Relaxed structures: In2TeSe

In a sheet of In2TeSe, every In atom was replaced by Al or Ga. Each began in the structure of In2TeSe, and the atoms and the in-plane lattice relaxed within its symmetry.

A sheet of In2TeSe, relaxed in rev-vdW-DF2 (VASP):
4
Lattice="4.1895 0 0 -2.0948 3.6282 0 0 0 18.4786" pbc="T T F"
Te 0 0 6.494
In 0 2.419 7.975
In 0 2.419 10.776
Se 0 0 11.991

A sheet of Al2TeSe, relaxed in rev-vdW-DF2 (VASP):
4
Lattice="3.928 0 0 -1.964 3.4018 0 0 0 18.0555" pbc="T T F"
Te 0 0 6.505
Al 0 2.268 7.872
Al 0 2.268 10.444
Se 0 0 11.536
